Relaxed structures: RbThCuS3

One point defect at a time was put into RbThCuS3: Cu vacancy; H interstitial. The perfect cell has 36 atoms. Its lattice was held, and the atoms relaxed.

A neutral Cu vacancy in RbThCuS3 (Cmcm), 36-atom cell, relaxed in r2SCAN:
{"group": "Amm2", "cell": {"a": 10.603, "b": 12.307, "c": 14.575}, "sites": [["Cu", "2b", 0.5, 0, 0.8669], ["Cu", "4d", 0, 0.1628, 0.3009], ["Cu", "4e", 0.5, 0.167, 0.3645], ["Rb", "2a", 0, 0, 0.0701], ["Rb", "2b", 0.5, 0, 0.5939], ["Rb", "4d", 0, 0.1599, 0.5813], ["Rb", "4e", 0.5, 0.1682, 0.0897], ["S", "2a", 0, 0, 0.3915], ["S", "2b", 0.5, 0, 0.2761], ["S", "4c", 0.2001, 0, 0.7097], ["S", "4c", 0.3149, 0, 0.9526], ["S", "4d", 0, 0.1846, 0.8975], ["S", "4e", 0.5, 0.167, 0.7806], ["S", "8f", 0.182, 0.1649, 0.2116], ["S", "8f", 0.3177, 0.1669, 0.4517], ["Th", "4c", 0.2492, 0, 0.3333], ["Th", "8f", 0.2434, 0.1655, 0.8312]]}

A neutral Cu vacancy in RbThCuS3 (Cmcm), 36-atom cell, relaxed in PBEsol:
{"group": "Amm2", "cell": {"a": 10.466, "b": 12.142, "c": 14.422}, "sites": [["Cu", "2b", 0.5, 0, 0.8645], ["Cu", "4d", 0, 0.1624, 0.3032], ["Cu", "4e", 0.5, 0.1667, 0.3623], ["Rb", "2a", 0, 0, 0.0709], ["Rb", "2b", 0.5, 0, 0.5934], ["Rb", "4d", 0, 0.1602, 0.5823], ["Rb", "4e", 0.5, 0.1679, 0.0889], ["S", "2a", 0, 0, 0.3941], ["S", "2b", 0.5, 0, 0.2742], ["S", "4c", 0.2002, 0, 0.7089], ["S", "4c", 0.3164, 0, 0.9528], ["S", "4d", 0, 0.1845, 0.8995], ["S", "4e", 0.5, 0.1669, 0.7781], ["S", "8f", 0.1804, 0.1646, 0.2114], ["S", "8f", 0.3191, 0.1672, 0.4523], ["Th", "4c", 0.2494, 0, 0.3337], ["Th", "8f", 0.2439, 0.1658, 0.8312]]}

A neutral H interstitial in RbThCuS3 (Cmcm), 36-atom cell, spin-polarized, relaxed in r2SCAN:
37
Lattice="6.1535 7.2874 0 -6.1535 7.2874 0 0 0 10.6028" pbc="T T T"
Th -2.053 7.283 0.012
Th 2.051 7.292 0.037
Th 0.002 14.571 0.012
S -4.102 5.533 0.733
S -0.003 5.533 0.727
S 4.106 5.533 0.727
S 0.001 0.852 2.666
Rb -2.071 3.509 2.651
Rb 2.051 3.525 2.667
Cu -4.102 6.807 2.666
Cu -0.024 6.806 2.66
Cu 4.127 6.806 2.66
S -2.052 8.139 2.666
S 2.051 8.108 2.694
Rb 0.02 10.796 2.651
S -4.102 5.533 4.598
S -0.059 5.498 4.554
S 4.161 5.498 4.554
Th 2.051 7.193 5.342
Th -6.151 7.286 5.322
Th -2.054 7.286 5.322
H 2.051 4.921 5.551
S -4.102 9.029 6.034
S 0.012 9.002 6.032
S 4.091 9.002 6.032
Rb 0.013 3.758 7.938
Rb -2.064 11.045 7.938
Rb 2.051 11.023 7.945
S -2.054 6.422 7.969
S 2.051 6.44 8.013
Cu -4.102 7.753 7.968
Cu 0.001 7.755 7.977
Cu 4.101 7.755 7.977
S 0.002 13.71 7.969
S -4.102 9.034 9.895
S -0.004 9.038 9.905
S 4.106 9.038 9.905

A neutral H interstitial in RbThCuS3 (Cmcm), 36-atom cell, spin-polarized, relaxed in PBEsol:
37
Lattice="6.071 7.2111 0 -6.071 7.2111 0 0 0 10.466" pbc="T T T"
Th -2.026 7.206 0.014
Th 2.024 7.213 0.036
Th 0.002 14.417 0.014
S -4.047 5.47 0.742
S -0.003 5.469 0.737
S 4.05 5.469 0.737
S 0.001 0.872 2.634
Rb -2.041 3.486 2.616
Rb 2.024 3.498 2.637
Cu -4.047 6.777 2.633
Cu -0.019 6.773 2.629
Cu 4.067 6.773 2.629
S -2.024 8.083 2.634
Rb 0.017 10.697 2.616
S 2.024 8.059 2.658
S -0.048 5.434 4.483
S 4.095 5.434 4.483
S -4.047 5.469 4.522
Th 2.024 7.133 5.275
Th -2.023 7.204 5.254
Th -0.001 14.416 5.254
H 2.024 4.892 5.446
S -4.047 8.937 5.969
S 0.007 8.918 5.975
S 4.04 8.918 5.975
Rb 0.015 3.705 7.83
Rb -2.039 10.916 7.83
Rb 2.024 10.895 7.848
S -2.026 6.322 7.868
S 2.024 6.338 7.907
Cu -4.047 7.63 7.863
Cu -0.001 7.628 7.875
Cu 4.048 7.628 7.875
S 0.002 13.533 7.868
S -4.047 8.943 9.75
S -0.004 8.945 9.76
S 4.051 8.945 9.76
